Na3Sr3Zn3Bi2As (Imm2)

Na3Sr3Zn3Bi2As was derived from NaSrHgSb (F-43m) by replacing Sb by Bi, then replacing Hg by Zn, then replacing 33.3% of the Bi by As in an ordered pattern.

Method
Our DFT code relaxed the cell in r2SCAN, with our DFT code's soft PAW datasets, plane waves to 500 eV, Gaussian smearing of 0.02 eV. That geometry also served for rVV10 (VASP). A copy was also relaxed with PBEsol (our DFT code) and the machine-learned potential PET-OMat-S.

Computing times, on virtual CPUs of a shared Intel Xeon server
Method | k-points | One run
r2SCAN (our DFT code) | 5×5×5 | 4.7 min on 2 CPUs
PBEsol (our DFT code) | 5×5×5 | 4.8 min on 1 CPU
rVV10 (VASP) | 5×5×5 | not given
r2SCAN+D4 (our DFT code) | 5×5×5 | 3.5 min on 2 CPUs
HSE06 (VASP) | 3×3×3 | not given
r2SCANh+SOC (our DFT code) | 3×3×3 | 8.2 min on 16 CPUs
PET-OMat-S | n/a | under 1 s on 1 CPU
One run is the wall time to compute the 12-atom cell from scratch, at fixed geometry with those k-points, plus any analysis of its bands, orbitals and charges, which differs between methods. Semilocal runs correct the energies, forces and stresses of r2SCANh+SOC (our DFT code) for a coarse k-mesh, and a single run's time leaves them out.

Spin-orbit coupling is left out of the properties listed below, though the crystal holds Bi.

Structure
The crystal is orthorhombic, Imm2 (No. 44), with a = 5.383 Å, b = 16.278 Å, c = 7.680 Å. Its sites are Na 4d (0, 0.3370, 0.006), 2a (0, 0, 0.997); Sr 4d (0, 0.3483, 0.481), 2a (0, 0, 0.533); As 2b (0, 1/2, 0.237); Bi 4d (0, 0.1680, 0.255); Zn 4d (0, 0.1848, 0.739), 2b (1/2, 0, 0.272).

Properties
Property | r2SCAN | PBEsol | PET-OMat-S | rVV10
Band gap (eV) | 0.39 | 0.15 | n/a | 0.19
Formation energy (eV/atom) | −0.513 | −0.417 | −0.445 | n/a
Volume per atom (Å³) | 28.04 | 27.02 | 28.77 | n/a
Bulk modulus (GPa) | n/a | 30 | 27 | n/a
Harmonic-mean hole mass (m_e) | 0.21 | n/a | n/a | n/a
Shear modulus (GPa) | n/a | 16 | 14 | n/a

In r2SCAN the gap is direct in this ordered cell; the valence edge is mainly Bi p and Zn s.

Stability
At 0 K, r2SCAN finds no imaginary vibration at the zone centre. Its r2SCAN energy of mixing from NaSrZnBi and NaSrZnAs in the F-43m structure is −8 meV/atom.